Relaxed structures: Ba2Ag

In Ba2Ag, one Ag atom in 9 was replaced by Li or Cd. All runs used one cell of 27 atoms, in which the atoms and the lattice relaxed.

Ba2Ag (P-3m1), relaxed in PBEsol:
{"group": "P-3m1", "cell": {"a": 4.731, "c": 7.52}, "sites": [["Ag", "1a", 0, 0, 0], ["Ba", "2d", "1/3", "2/3", 0.2384]]}

Ba2Ag (P-3m1), relaxed in HSE06:
{"group": "P-3m1", "cell": {"a": 4.884, "c": 7.871}, "sites": [["Ag", "1a", 0, 0, 0], ["Ba", "2d", "1/3", "2/3", 0.237]]}

Ba2Ag (P-3m1), relaxed in HSE03:
{"group": "P-3m1", "cell": {"a": 4.879, "c": 7.846}, "sites": [["Ag", "1a", 0, 0, 0], ["Ba", "2d", "1/3", "2/3", 0.2378]]}

Li substituting for Ag in Ba2Ag (P-3m1), 1 in 9, relaxed in r2SCAN:
{"group": "R-3m", "cell": {"a": 14.524, "c": 23.505}, "sites": [["Ag", "6c", 0, 0, 0.3355], ["Ag", "18f", 0, 0.3318, 0], ["Ba", "18h", 0.0991, 0.5496, 0.5835], ["Ba", "18h", 0.1086, 0.5543, 0.2538], ["Ba", "18h", 0.1107, 0.2214, 0.256], ["Li", "3a", 0, 0, 0]]}

Li substituting for Ag in Ba2Ag (P-3m1), 1 in 9, relaxed in PBEsol:
{"group": "R-3m", "cell": {"a": 14.216, "c": 22.577}, "sites": [["Ag", "6c", 0, 0, 0.3345], ["Ag", "18f", 0, 0.3331, 0], ["Ba", "18h", 0.0983, 0.5492, 0.5834], ["Ba", "18h", 0.11, 0.555, 0.2533], ["Ba", "18h", 0.1106, 0.2211, 0.2541], ["Li", "3a", 0, 0, 0]]}

Li substituting for Ag in Ba2Ag (P-3m1), 1 in 9, relaxed in HSE06:
{"group": "R-3m", "cell": {"a": 14.677, "c": 23.718}, "sites": [["Ag", "6c", 0, 0, 0.3357], ["Ag", "18f", 0, 0.3316, 0], ["Ba", "18h", 0.1003, 0.5501, 0.5837], ["Ba", "18h", 0.1083, 0.5542, 0.2536], ["Ba", "18h", 0.1107, 0.2213, 0.2558], ["Li", "3a", 0, 0, 0]]}

Li substituting for Ag in Ba2Ag (P-3m1), 1 in 9, relaxed in HSE03:
{"group": "R-3m", "cell": {"a": 14.657, "c": 23.643}, "sites": [["Ag", "6c", 0, 0, 0.3356], ["Ag", "18f", 0, 0.3317, 0], ["Ba", "18h", 0.1004, 0.5502, 0.5835], ["Ba", "18h", 0.1086, 0.5543, 0.2534], ["Ba", "18h", 0.1106, 0.2213, 0.2554], ["Li", "3a", 0, 0, 0]]}

Cd substituting for Ag in Ba2Ag (P-3m1), 1 in 9, relaxed in r2SCAN:
{"group": "R-3m", "cell": {"a": 14.565, "c": 23.468}, "sites": [["Ag", "6c", 0, 0, 0.334], ["Ag", "18f", 0, 0.3338, 0], ["Ba", "18h", 0.1043, 0.5522, 0.5866], ["Ba", "18h", 0.1109, 0.5555, 0.2543], ["Ba", "18h", 0.111, 0.222, 0.2556], ["Cd", "3a", 0, 0, 0]]}

Cd substituting for Ag in Ba2Ag (P-3m1), 1 in 9, relaxed in PBEsol:
{"group": "R-3m", "cell": {"a": 14.265, "c": 22.566}, "sites": [["Ag", "6c", 0, 0, 0.3333], ["Ag", "18f", 0, 0.3347, 0], ["Ba", "18h", 0.1029, 0.5515, 0.5862], ["Ba", "18h", 0.1108, 0.2217, 0.5873], ["Ba", "18h", 0.1109, 0.2218, 0.2543], ["Cd", "3a", 0, 0, 0]]}

Cd substituting for Ag in Ba2Ag (P-3m1), 1 in 9, relaxed in HSE06:
{"group": "R-3m", "cell": {"a": 14.732, "c": 23.652}, "sites": [["Ag", "6c", 0, 0, 0.3342], ["Ag", "18f", 0, 0.3334, 0], ["Ba", "18h", 0.1048, 0.5524, 0.5862], ["Ba", "18h", 0.1105, 0.5552, 0.2541], ["Ba", "18h", 0.111, 0.222, 0.2554], ["Cd", "3a", 0, 0, 0]]}

Cd substituting for Ag in Ba2Ag (P-3m1), 1 in 9, relaxed in HSE03:
{"group": "R-3m", "cell": {"a": 14.715, "c": 23.576}, "sites": [["Ag", "6c", 0, 0, 0.334], ["Ag", "18f", 0, 0.3336, 0], ["Ba", "18h", 0.1045, 0.5523, 0.586], ["Ba", "18h", 0.1107, 0.5553, 0.2539], ["Ba", "18h", 0.111, 0.222, 0.255], ["Cd", "3a", 0, 0, 0]]}
